Crystal record: RbLiAg2Te2 (P-3m1)

This crystal was derived from RbNaAg2Te2 (P-3m1) by replacing Na by Li.

Method
We optimised the atoms and lattice with plane-wave HSE06 in VASP, keeping the symmetry. For comparison we relaxed it with r2SCAN (VASP).

Computing times, on virtual CPUs of a shared Intel Xeon server
Method | k-points | One run
HSE06 (VASP) | 4×4×2 | not given
r2SCAN (VASP) | 7×7×3 | not given
SCAN (GPAW) | 7×7×3 | 2.2 min on 2 CPUs
B1WC (VASP) | 4×4×2 | not given
One run is the wall time to compute the 6-atom cell from scratch, at fixed geometry with those k-points, plus any analysis of its bands, orbitals and charges, which differs between methods. Semilocal runs correct the energies, forces and stresses of HSE06 (VASP) and B1WC (VASP) for a coarse k-mesh, and a single run's time leaves them out.

A machine-learned potential finds that this structure, once disturbed, distorts and gains at least 8 meV per atom. Spin-orbit coupling is left out of the properties listed below, though the crystal holds Te. The HSE06 k-mesh is coarse, which can put its gap about 0.05 eV off.

Structure
The crystal is trigonal (P-3m1). Its primitive cell in JSON:
{"lattice_angstrom": [[4.7345, 0.0, 0.0], [-2.3672, 4.1002, 0.0], [0.0, 0.0, 8.7574]], "species": ["Li", "Rb", "Ag", "Ag", "Te", "Te"], "fractional": [[0.0, 0.0, 0.5], [0.0, 0.0, 0.0], [0.3333, 0.6667, 0.3697], [0.6667, 0.3333, 0.6303], [0.3333, 0.6667, 0.7156], [0.6667, 0.3333, 0.2844]]}

Stability
At 0 K, PBEsol in the program VASP finds it unstable against strain, though PBEsol in the program GPAW finds no imaginary vibration at the zone centre.

Properties
Property | Method and value
Band gap (eV) | HSE06 gives 1.42, r2SCAN gives 1.11
Formation energy (eV/atom) | HSE06 gives −0.719, r2SCAN gives −0.701
Volume per atom (Å³) | HSE06 gives 28.33, r2SCAN gives 28.08
Harmonic-mean electron mass (m_e) | r2SCAN gives 0.141

In HSE06 the gap is direct; the valence edge is mainly Te p and Ag d; the conduction edge is mainly Te s and Ag s. All-electron PBEsol in the program FLEUR disagrees on the band gap, giving 0.53 eV. vdW-DF3-opt2 typically makes a semiconductor's gap 1.2 eV too narrow. VdW-DF3-opt2 in the program Quantum ESPRESSO disagrees on the band gap, giving 0.62 eV.